Tetragonal InTi2Mo from first principles

InTi2Mo was modelled from MgTi2Mo (P4/mmm) by replacing Mg by In.

Method
We optimised the atoms and lattice with plane-wave PBEsol, keeping the symmetry. For comparison we relaxed it with the machine-learned potential PET-OMat-S.

Computing times, on virtual CPUs of a shared AMD EPYC server
Method | k-points | One run
PBEsol | 11×11×5 | 11 s on 1 CPU
r2SCAN | 11×11×5 | 23 s on 1 CPU
HSE06 | 9×9×4 | 36 s on 2 CPUs
PET-OMat-S | n/a | under 1 s on 1 CPU
PBEsol+DMFT (w2dynamics) | 16×16×8 | not given
One run is the wall time to compute the 4-atom cell from scratch, at fixed geometry with those k-points, plus any analysis of its bands, orbitals and charges, which differs between methods. DMFT's k-points and times are for primitive cells, which can have fewer atoms, and one run covers its bands and all the iterations of its loop.

The plasma energy is the unscreened one, from the bands' slopes on the Fermi surface, which was sampled on a fine grid of its own, and not on the k-mesh. It is not the plasmon's energy, which is shifted by transitions between bands. Among metals that have been measured, Drude fits to optical data mostly come within 10% of such values for simple and noble metals. They are up to about 40% lower for transition metals and their compounds, and lower still for strongly correlated ones. The mean over directions is a root mean square. The resistivity is only the part that phonons cause in a perfect, ordered crystal, by the Boltzmann equation with harmonic phonons and no thermal expansion. In tests, half of 74 compounds measured 1.1 to 2 times r2SCAN's value, or 1.2 to 2.1 times PBEsol's, in part from their defects. A quarter measured more, carbides often several times as much, and a few about a third less than was computed. The mean over directions is the inverse of the mean conductivity, and is near a polycrystal's value.

Structure
The crystal is tetragonal, P4/mmm (No. 123), with a = 3.261 Å, c = 6.365 Å. Its sites are In 1a (0, 0, 0); Ti 2h (1/2, 1/2, 0.281); Mo 1b (0, 0, 1/2).

Properties
Formation energy (eV/atom): PBEsol gives −0.276, PET-OMat-S gives −0.252
Volume per atom (Å³): PBEsol gives 16.93, PET-OMat-S gives 17.68
Resistivity from phonons at 300 K (mean over directions), in μΩ cm: PBEsol gives 34.1
Drude plasma energy (mean over directions), in eV: PBEsol gives 3.83

It has no band gap in PBEsol, and the states at the Fermi level are mainly Ti d. It has none in HSE06 either. Dynamical mean-field theory (PBEsol+DMFT in w2dynamics; U = 3.2 eV and J = 0.53 eV on Mo d; U = 3.7 eV and J = 0.57 eV on Ti d) describes the paramagnet at 600 K. Such results depend on U and J. The paramagnet is a Fermi liquid. It has a mass enhancement of 1.1 and no large unscreened d moment.

Stability
At 0 K, PBEsol finds no imaginary vibration in a supercell of 128 atoms.